Relaxed structures from a DFT study of interstitial Au in Ge (Fd-3m)

They can include metastable forms and reference structures, such as a clean host or a free molecule. Learned potentials proposed many of the starting structures, and made any amorphous part.

A periodic cell (AuGe54, net moment 1 μB), relaxed in DD-RSH-CAM:
55
Lattice="8.5147 -8.5147 0 8.5147 0 8.5147 0 -8.5147 8.5147" pbc="T T T"
Ge 2.044 -0.788 2.015
Ge 7.806 -6.387 2.132
Ge 4.971 -3.552 2.131
Ge 9.226 -10.645 3.58
Ge 6.386 -7.807 3.555
Ge 3.552 -4.972 3.554
Ge 7.801 -9.223 4.972
Ge 4.97 -6.389 4.966
Ge 10.6 -6.425 4.971
Ge 2.136 -3.556 4.971
Ge 7.806 -3.558 4.964
Ge 4.938 -0.755 4.955
Ge 9.239 -13.474 6.413
Ge 12.056 -10.66 6.413
Ge 6.406 -10.635 6.422
Ge 3.554 -7.804 6.396
Ge 9.214 -7.83 6.421
Ge 6.387 -4.973 6.396
Ge 7.814 -12.066 7.823
Ge 4.978 -9.214 7.807
Ge 10.646 -9.237 7.822
Ge 2.144 -6.38 7.807
Ge 7.797 -6.397 7.807
Ge 13.468 -6.377 7.823
Ge 4.963 -3.564 7.808
Ge 10.573 -3.47 7.831
Ge 7.831 -0.733 7.798
Ge 9.202 -16.302 9.201
Ge 6.388 -13.486 9.242
Ge 12.063 -13.482 9.242
Ge 3.569 -10.656 9.215
Ge 14.883 -10.619 9.203
Ge 6.405 -7.824 9.241
Ge 12.065 -7.81 9.241
Ge 9.239 -4.988 9.214
Ge 9.233 -10.653 9.253
Ge 7.879 -3.465 10.537
Ge 13.479 -9.227 10.647
Ge 4.977 -6.398 10.607
Ge 10.649 -6.391 10.642
Ge 10.652 -12.07 10.661
Ge 7.816 -9.234 10.661
Ge 11.939 -16.459 11.984
Ge 15.035 -13.365 11.985
Ge 9.226 -13.49 12.076
Ge 6.389 -10.656 12.075
Ge 12.07 -10.644 12.078
Ge 9.241 -7.808 12.074
Au 13.412 -14.835 13.331
Ge 13.513 -12.021 13.49
Ge 10.656 -9.224 13.478
Ge 7.853 -6.36 13.468
Ge 14.917 -16.338 14.936
Ge 9.211 -10.626 14.891
Ge 11.99 -13.424 14.994

A periodic cell (AuGe54, charge -1), relaxed in DD-RSH-CAM:
55
Lattice="8.5147 -8.5147 0 8.5147 0 8.5147 0 -8.5147 8.5147" pbc="T T T"
Ge 4.866 -3.657 2.045
Ge 7.793 -6.417 2.084
Ge 2.109 -0.73 2.085
Au 3.244 -5.183 3.345
Ge 9.175 -10.65 3.503
Ge 6.366 -7.842 3.501
Ge 4.692 -3.832 4.71
Ge 7.746 -9.27 4.91
Ge 4.952 -6.443 4.903
Ge 10.624 -6.42 4.931
Ge 7.794 -3.578 4.915
Ge 2.046 -3.539 4.928
Ge 4.958 -0.729 4.913
Ge 9.207 -13.498 6.348
Ge 9.188 -7.859 6.334
Ge 3.539 -7.822 6.34
Ge 6.346 -10.691 6.359
Ge 11.995 -10.629 6.396
Ge 6.411 -5.063 6.394
Ge 7.782 -0.746 7.75
Ge 7.758 -12.125 7.76
Ge 4.913 -9.273 7.753
Ge 10.576 -9.245 7.769
Ge 7.803 -6.47 7.766
Ge 2.116 -6.407 7.75
Ge 13.458 -6.429 7.775
Ge 4.963 -3.571 7.774
Ge 10.61 -3.586 7.778
Ge 12.011 -7.882 9.146
Ge 9.208 -16.347 9.174
Ge 6.361 -13.514 9.2
Ge 12.05 -13.506 9.19
Ge 3.525 -10.674 9.195
Ge 9.178 -10.694 9.18
Ge 14.887 -10.673 9.208
Ge 6.35 -7.864 9.177
Ge 9.167 -5.042 9.15
Ge 10.5 -6.556 10.444
Ge 10.619 -12.093 10.594
Ge 7.778 -9.264 10.584
Ge 13.448 -9.249 10.588
Ge 4.951 -6.422 10.591
Ge 7.799 -3.597 10.586
Ge 6.37 -10.675 11.934
Ge 12.045 -16.34 12.035
Ge 9.215 -13.516 12.035
Ge 14.887 -13.517 12.023
Ge 12.037 -10.67 12.025
Ge 9.177 -7.863 11.995
Ge 13.45 -12.106 13.43
Ge 10.616 -9.237 13.426
Ge 7.806 -6.421 13.424
Ge 14.883 -16.335 14.86
Ge 12.04 -13.515 14.881
Ge 9.219 -10.679 14.859

A periodic cell (AuGe54, charge +3), relaxed in DD-RSH-CAM:
55
Lattice="8.5147 -8.5147 0 8.5147 0 8.5147 0 -8.5147 8.5147" pbc="T T T"
Ge 7.782 -6.381 2.128
Ge 4.961 -3.554 2.129
Ge 2.134 -0.733 2.13
Ge 6.38 -7.785 3.549
Ge 3.553 -4.963 3.549
Ge 9.246 -10.652 3.551
Ge 7.859 -9.172 4.926
Ge 10.689 -6.339 4.917
Ge 7.78 -3.55 4.949
Ge 4.958 -6.378 4.969
Ge 2.139 -3.559 4.97
Ge 4.965 -0.736 4.95
Ge 9.273 -7.755 6.337
Ge 9.243 -13.468 6.396
Ge 6.476 -10.555 6.373
Ge 12.063 -10.645 6.365
Ge 3.564 -7.787 6.397
Ge 6.384 -4.966 6.363
Ge 7.786 -12.079 7.797
Ge 4.949 -9.244 7.798
Ge 10.7 -9.162 7.762
Ge 2.037 -6.477 7.821
Ge 13.481 -6.387 7.83
Ge 7.867 -6.329 7.762
Ge 10.645 -3.551 7.831
Ge 4.971 -3.546 7.781
Ge 7.754 -0.762 7.857
Ge 12.021 -13.526 9.057
Ge 9.187 -10.546 9.072
Ge 6.483 -7.842 9.072
Ge 6.375 -13.474 9.224
Ge 3.555 -10.654 9.225
Ge 12.064 -7.781 9.244
Ge 9.249 -4.967 9.245
Ge 9.17 -16.375 9.268
Ge 14.854 -10.694 9.278
Ge 10.458 -11.939 10.631
Ge 7.808 -9.22 10.65
Ge 5.085 -6.569 10.628
Ge 13.477 -9.196 10.661
Ge 10.647 -6.385 10.675
Ge 7.835 -3.556 10.664
Au 12.769 -12.773 11.354
Ge 12.066 -16.35 12.048
Ge 9.193 -13.477 12.045
Ge 6.381 -10.647 12.034
Ge 15.083 -13.605 12.08
Ge 11.943 -10.462 12.08
Ge 9.221 -7.812 12.059
Ge 10.546 -9.191 13.637
Ge 7.841 -6.486 13.636
Ge 13.525 -12.024 13.651
Ge 14.843 -16.385 14.947
Ge 12.058 -13.487 14.928
Ge 9.161 -10.703 14.947

A periodic cell (AuGe54, charge +2, net moment 1 μB), relaxed in DD-RSH-CAM:
55
Lattice="8.5147 -8.5147 0 8.5147 0 8.5147 0 -8.5147 8.5147" pbc="T T T"
Ge 7.786 -6.382 2.126
Ge 4.962 -3.553 2.127
Ge 2.133 -0.729 2.129
Ge 9.242 -10.651 3.553
Ge 6.381 -7.788 3.55
Ge 3.551 -4.965 3.552
Ge 7.861 -9.169 4.929
Ge 10.696 -6.328 4.914
Ge 7.783 -3.553 4.944
Ge 4.961 -0.732 4.948
Ge 4.956 -6.385 4.966
Ge 2.131 -3.562 4.969
Ge 9.278 -7.746 6.341
Ge 9.225 -13.48 6.392
Ge 12.065 -10.65 6.369
Ge 6.488 -10.531 6.415
Ge 3.554 -7.813 6.384
Ge 6.377 -4.962 6.368
Ge 7.804 -12.067 7.802
Ge 4.96 -9.219 7.811
Ge 10.698 -9.164 7.755
Ge 2.026 -6.501 7.78
Ge 13.479 -6.382 7.825
Ge 7.864 -6.326 7.757
Ge 4.951 -3.562 7.786
Ge 10.651 -3.556 7.826
Ge 7.75 -0.771 7.852
Ge 11.971 -13.544 9.058
Ge 9.191 -10.532 9.102
Ge 6.481 -7.813 9.109
Ge 6.382 -13.47 9.226
Ge 3.558 -10.647 9.228
Ge 12.068 -7.785 9.246
Ge 9.245 -4.964 9.249
Ge 9.167 -16.378 9.265
Ge 14.847 -10.704 9.28
Ge 10.474 -11.983 10.568
Ge 7.802 -9.212 10.643
Ge 5.049 -6.542 10.601
Ge 13.475 -9.205 10.659
Ge 10.646 -6.388 10.668
Ge 7.826 -3.563 10.669
Au 12.771 -12.774 11.355
Ge 12.068 -16.342 12.049
Ge 9.202 -13.469 12.04
Ge 6.383 -10.644 12.04
Ge 15.069 -13.564 12.142
Ge 11.98 -10.491 12.108
Ge 9.226 -7.82 12.066
Ge 10.547 -9.219 13.6
Ge 7.837 -6.5 13.607
Ge 13.572 -12.003 13.651
Ge 12.078 -13.47 14.923
Ge 14.845 -16.383 14.954
Ge 9.165 -10.706 14.952

A periodic cell (AuGe54, net moment 1 μB), relaxed in DD-RSH-CAM:
55
Lattice="8.5147 -8.5147 0 8.5147 0 8.5147 0 -8.5147 8.5147" pbc="T T T"
Ge 5.045 -3.463 2.015
Ge 7.81 -6.391 2.131
Ge 2.129 -0.711 2.132
Ge 3.687 -4.844 3.469
Ge 9.233 -10.645 3.561
Ge 6.399 -7.809 3.56
Au 2.063 -6.316 4.816
Ge 7.816 -9.225 4.964
Ge 5.013 -6.357 4.955
Ge 10.646 -6.389 4.966
Ge 7.814 -3.555 4.971
Ge 2.167 -3.504 4.971
Ge 4.966 -0.705 4.972
Ge 6.369 -10.63 6.376
Ge 12.087 -10.634 6.421
Ge 3.566 -7.822 6.422
Ge 9.23 -7.806 6.396
Ge 6.403 -4.96 6.413
Ge 9.166 -13.409 6.479
Ge 7.728 -11.992 7.831
Ge 4.99 -9.25 7.798
Ge 10.655 -9.217 7.807
Ge 2.12 -6.373 7.823
Ge 7.821 -6.382 7.808
Ge 13.471 -6.397 7.807
Ge 4.979 -3.55 7.822
Ge 10.637 -3.564 7.807
Ge 7.809 -0.718 7.823
Ge 9.229 -16.321 9.242
Ge 6.399 -13.503 9.215
Ge 12.067 -13.484 9.241
Ge 9.245 -10.658 9.214
Ge 3.53 -10.621 9.201
Ge 6.362 -7.787 9.203
Ge 12.081 -7.824 9.241
Ge 9.225 -4.968 9.242
Ge 14.911 -10.652 9.253
Ge 7.722 -9.298 10.537
Ge 10.648 -12.068 10.643
Ge 4.97 -6.384 10.647
Ge 10.656 -6.396 10.607
Ge 13.491 -9.235 10.661
Ge 7.813 -3.556 10.661
Ge 9.107 -7.94 11.985
Ge 12.065 -16.32 12.069
Ge 9.229 -13.486 12.069
Ge 14.902 -13.49 12.078
Ge 12.066 -10.66 12.074
Ge 6.387 -10.645 12.095
Ge 13.481 -12.076 13.478
Ge 10.617 -9.272 13.468
Ge 7.763 -6.417 13.49
Ge 14.892 -16.34 14.937
Ge 12.061 -13.487 14.911
Ge 9.217 -10.658 14.928
